Relaxed structures: Ru4GeSi3

In Ru4GeSi3, one Ge atom in 4 was replaced by Ga, As or In. All runs used one cell of 32 atoms, in which the atoms and the lattice relaxed.

Ru4GeSi3 (P4/mmm), relaxed in PBEsol:
{"group": "P4/mmm", "cell": {"a": 2.93, "c": 11.747}, "sites": [["Ge", "1c", 0.5, 0.5, 0], ["Ru", "2g", 0, 0, 0.1314], ["Ru", "2g", 0, 0, 0.3769], ["Si", "1d", 0.5, 0.5, 0.5], ["Si", "2h", 0.5, 0.5, 0.2528]]}

Ru4GeSi3 (P4/mmm), relaxed in r2SCAN+SOC:
{"group": "P4/mmm", "cell": {"a": 2.935, "c": 11.772}, "sites": [["Ge", "1c", 0.5, 0.5, 0], ["Ru", "2g", 0, 0, 0.1317], ["Ru", "2g", 0, 0, 0.377], ["Si", "1d", 0.5, 0.5, 0.5], ["Si", "2h", 0.5, 0.5, 0.253]]}

Ru4GeSi3 (P4/mmm), relaxed in HSE06:
{"group": "P4/mmm", "cell": {"a": 2.923, "c": 11.715}, "sites": [["Ge", "1c", 0.5, 0.5, 0], ["Ru", "2g", 0, 0, 0.1315], ["Ru", "2g", 0, 0, 0.3769], ["Si", "1d", 0.5, 0.5, 0.5], ["Si", "2h", 0.5, 0.5, 0.2528]]}

Ru4GeSi3 (P4/mmm), relaxed in HISS:
{"group": "P4/mmm", "cell": {"a": 2.908, "c": 11.653}, "sites": [["Ge", "1c", 0.5, 0.5, 0], ["Ru", "2g", 0, 0, 0.1314], ["Ru", "2g", 0, 0, 0.3769], ["Si", "1d", 0.5, 0.5, 0.5], ["Si", "2h", 0.5, 0.5, 0.2528]]}

Ga substituting for Ge in Ru4GeSi3 (P4/mmm), 1 in 4, relaxed in r2SCAN:
{"group": "I4/mmm", "cell": {"a": 5.866, "c": 23.534}, "sites": [["Ga", "2b", 0, 0, 0.5], ["Ge", "2a", 0, 0, 0], ["Ge", "4c", 0, 0.5, 0], ["Ru", "16m", 0.249, 0.249, 0.0662], ["Ru", "16m", 0.2498, 0.2498, 0.3114], ["Si", "4d", 0, 0.5, 0.25], ["Si", "4e", 0, 0, 0.1262], ["Si", "4e", 0, 0, 0.2499], ["Si", "4e", 0, 0, 0.3747], ["Si", "8g", 0, 0.5, 0.1263]]}

Ga substituting for Ge in Ru4GeSi3 (P4/mmm), 1 in 4, relaxed in PBEsol:
{"group": "I4/mmm", "cell": {"a": 5.857, "c": 23.492}, "sites": [["Ga", "2a", 0, 0, 0], ["Ge", "2b", 0, 0, 0.5], ["Ge", "4c", 0, 0.5, 0], ["Ru", "16m", 0.2491, 0.2491, 0.4339], ["Ru", "16m", 0.2498, 0.2498, 0.1886], ["Si", "4d", 0, 0.5, 0.25], ["Si", "4e", 0, 0, 0.1253], ["Si", "4e", 0, 0, 0.25], ["Si", "4e", 0, 0, 0.374], ["Si", "8g", 0, 0.5, 0.1262]]}

Ga substituting for Ge in Ru4GeSi3 (P4/mmm), 1 in 4, relaxed in r2SCAN+SOC:
{"group": "I4/mmm", "cell": {"a": 5.866, "c": 23.536}, "sites": [["Ga", "2b", 0, 0, 0.5], ["Ge", "2a", 0, 0, 0], ["Ge", "4c", 0, 0.5, 0], ["Ru", "16m", 0.249, 0.249, 0.0662], ["Ru", "16m", 0.2498, 0.2498, 0.3113], ["Si", "4d", 0, 0.5, 0.25], ["Si", "4e", 0, 0, 0.1262], ["Si", "4e", 0, 0, 0.2499], ["Si", "4e", 0, 0, 0.3747], ["Si", "8g", 0, 0.5, 0.1263]]}

Ga substituting for Ge in Ru4GeSi3 (P4/mmm), 1 in 4, relaxed in HSE06:
{"group": "I4/mmm", "cell": {"a": 5.841, "c": 23.427}, "sites": [["Ga", "2b", 0, 0, 0.5], ["Ge", "2a", 0, 0, 0], ["Ge", "4c", 0, 0.5, 0], ["Ru", "16m", 0.2488, 0.2488, 0.0662], ["Ru", "16m", 0.2498, 0.2498, 0.3114], ["Si", "4d", 0, 0.5, 0.25], ["Si", "4e", 0, 0, 0.1262], ["Si", "4e", 0, 0, 0.25], ["Si", "4e", 0, 0, 0.3748], ["Si", "8g", 0, 0.5, 0.1263]]}

Ga substituting for Ge in Ru4GeSi3 (P4/mmm), 1 in 4, relaxed in HISS:
{"group": "I4/mmm", "cell": {"a": 5.812, "c": 23.307}, "sites": [["Ga", "2b", 0, 0, 0.5], ["Ge", "2a", 0, 0, 0], ["Ge", "4c", 0, 0.5, 0], ["Ru", "16m", 0.2489, 0.2489, 0.0661], ["Ru", "16m", 0.2498, 0.2498, 0.3114], ["Si", "4d", 0, 0.5, 0.25], ["Si", "4e", 0, 0, 0.1262], ["Si", "4e", 0, 0, 0.25], ["Si", "4e", 0, 0, 0.3748], ["Si", "8g", 0, 0.5, 0.1262]]}

As substituting for Ge in Ru4GeSi3 (P4/mmm), 1 in 4, relaxed in r2SCAN:
{"group": "I4/mmm", "cell": {"a": 5.859, "c": 23.706}, "sites": [["As", "2a", 0, 0, 0], ["Ge", "2b", 0, 0, 0.5], ["Ge", "4c", 0, 0.5, 0], ["Ru", "16m", 0.2497, 0.2497, 0.4328], ["Ru", "16m", 0.2498, 0.2498, 0.3112], ["Si", "4d", 0, 0.5, 0.25], ["Si", "4e", 0, 0, 0.1276], ["Si", "4e", 0, 0, 0.2499], ["Si", "4e", 0, 0, 0.3731], ["Si", "8g", 0, 0.5, 0.1272]]}

As substituting for Ge in Ru4GeSi3 (P4/mmm), 1 in 4, relaxed in PBEsol:
{"group": "I4/mmm", "cell": {"a": 5.854, "c": 23.618}, "sites": [["As", "2b", 0, 0, 0.5], ["Ge", "2a", 0, 0, 0], ["Ge", "4c", 0, 0.5, 0], ["Ru", "16m", 0.2497, 0.2497, 0.0666], ["Ru", "16m", 0.2499, 0.2499, 0.1886], ["Si", "4d", 0, 0.5, 0.25], ["Si", "4e", 0, 0, 0.1268], ["Si", "4e", 0, 0, 0.25], ["Si", "4e", 0, 0, 0.3727], ["Si", "8g", 0, 0.5, 0.127]]}

As substituting for Ge in Ru4GeSi3 (P4/mmm), 1 in 4, relaxed in r2SCAN+SOC:
{"group": "I4/mmm", "cell": {"a": 5.859, "c": 23.708}, "sites": [["As", "2b", 0, 0, 0.5], ["Ge", "2a", 0, 0, 0], ["Ge", "4c", 0, 0.5, 0], ["Ru", "16m", 0.2497, 0.2497, 0.0672], ["Ru", "16m", 0.2498, 0.2498, 0.1888], ["Si", "4d", 0, 0.5, 0.25], ["Si", "4e", 0, 0, 0.1269], ["Si", "4e", 0, 0, 0.2501], ["Si", "4e", 0, 0, 0.3724], ["Si", "8g", 0, 0.5, 0.1272]]}

As substituting for Ge in Ru4GeSi3 (P4/mmm), 1 in 4, relaxed in HSE06:
{"group": "I4/mmm", "cell": {"a": 5.848, "c": 23.466}, "sites": [["As", "2b", 0, 0, 0.5], ["Ge", "2a", 0, 0, 0], ["Ge", "4c", 0, 0.5, 0], ["Ru", "16m", 0.2498, 0.2498, 0.0659], ["Ru", "16m", 0.2498, 0.2498, 0.1884], ["Si", "4d", 0, 0.5, 0.25], ["Si", "4e", 0, 0, 0.1265], ["Si", "4e", 0, 0, 0.25], ["Si", "4e", 0, 0, 0.3727], ["Si", "8g", 0, 0.5, 0.1269]]}

As substituting for Ge in Ru4GeSi3 (P4/mmm), 1 in 4, relaxed in HISS:
{"group": "I4/mmm", "cell": {"a": 5.818, "c": 23.332}, "sites": [["As", "2b", 0, 0, 0.5], ["Ge", "2a", 0, 0, 0], ["Ge", "4c", 0, 0.5, 0], ["Ru", "16m", 0.2497, 0.2497, 0.0657], ["Ru", "16m", 0.2498, 0.2498, 0.1884], ["Si", "4d", 0, 0.5, 0.25], ["Si", "4e", 0, 0, 0.1264], ["Si", "4e", 0, 0, 0.25], ["Si", "4e", 0, 0, 0.3727], ["Si", "8g", 0, 0.5, 0.1269]]}

In substituting for Ge in Ru4GeSi3 (P4/mmm), 1 in 4, relaxed in r2SCAN:
{"group": "I4/mmm", "cell": {"a": 5.884, "c": 23.747}, "sites": [["Ge", "2a", 0, 0, 0], ["Ge", "4c", 0, 0.5, 0], ["In", "2b", 0, 0, 0.5], ["Ru", "16m", 0.2456, 0.2456, 0.0685], ["Ru", "16m", 0.2496, 0.2496, 0.3107], ["Si", "4d", 0, 0.5, 0.25], ["Si", "4e", 0, 0, 0.1279], ["Si", "4e", 0, 0, 0.2499], ["Si", "4e", 0, 0, 0.3737], ["Si", "8g", 0, 0.5, 0.1273]]}

In substituting for Ge in Ru4GeSi3 (P4/mmm), 1 in 4, relaxed in PBEsol:
{"group": "I4/mmm", "cell": {"a": 5.876, "c": 23.693}, "sites": [["Ge", "2a", 0, 0, 0], ["Ge", "4c", 0, 0.5, 0], ["In", "2b", 0, 0, 0.5], ["Ru", "16m", 0.2457, 0.2457, 0.0683], ["Ru", "16m", 0.2496, 0.2496, 0.3108], ["Si", "4d", 0, 0.5, 0.25], ["Si", "4e", 0, 0, 0.1277], ["Si", "4e", 0, 0, 0.2499], ["Si", "4e", 0, 0, 0.3737], ["Si", "8g", 0, 0.5, 0.1272]]}

In substituting for Ge in Ru4GeSi3 (P4/mmm), 1 in 4, relaxed in r2SCAN+SOC:
{"group": "I4/mmm", "cell": {"a": 5.884, "c": 23.749}, "sites": [["Ge", "2a", 0, 0, 0], ["Ge", "4c", 0, 0.5, 0], ["In", "2b", 0, 0, 0.5], ["Ru", "16m", 0.2456, 0.2456, 0.0685], ["Ru", "16m", 0.2496, 0.2496, 0.3107], ["Si", "4d", 0, 0.5, 0.25], ["Si", "4e", 0, 0, 0.1279], ["Si", "4e", 0, 0, 0.2499], ["Si", "4e", 0, 0, 0.3737], ["Si", "8g", 0, 0.5, 0.1273]]}

In substituting for Ge in Ru4GeSi3 (P4/mmm), 1 in 4, relaxed in HSE06:
{"group": "I4/mmm", "cell": {"a": 5.861, "c": 23.61}, "sites": [["Ge", "2a", 0, 0, 0], ["Ge", "4c", 0, 0.5, 0], ["In", "2b", 0, 0, 0.5], ["Ru", "16m", 0.2455, 0.2455, 0.0682], ["Ru", "16m", 0.2497, 0.2497, 0.3108], ["Si", "4d", 0, 0.5, 0.25], ["Si", "4e", 0, 0, 0.1277], ["Si", "4e", 0, 0, 0.2499], ["Si", "4e", 0, 0, 0.3736], ["Si", "8g", 0, 0.5, 0.1271]]}

In substituting for Ge in Ru4GeSi3 (P4/mmm), 1 in 4, relaxed in HISS:
{"group": "I4/mmm", "cell": {"a": 5.83, "c": 23.499}, "sites": [["Ge", "2b", 0, 0, 0.5], ["Ge", "4c", 0, 0.5, 0], ["In", "2a", 0, 0, 0], ["Ru", "16m", 0.2456, 0.2456, 0.4318], ["Ru", "16m", 0.2497, 0.2497, 0.1892], ["Si", "4d", 0, 0.5, 0.25], ["Si", "4e", 0, 0, 0.1264], ["Si", "4e", 0, 0, 0.2501], ["Si", "4e", 0, 0, 0.3723], ["Si", "8g", 0, 0.5, 0.1271]]}
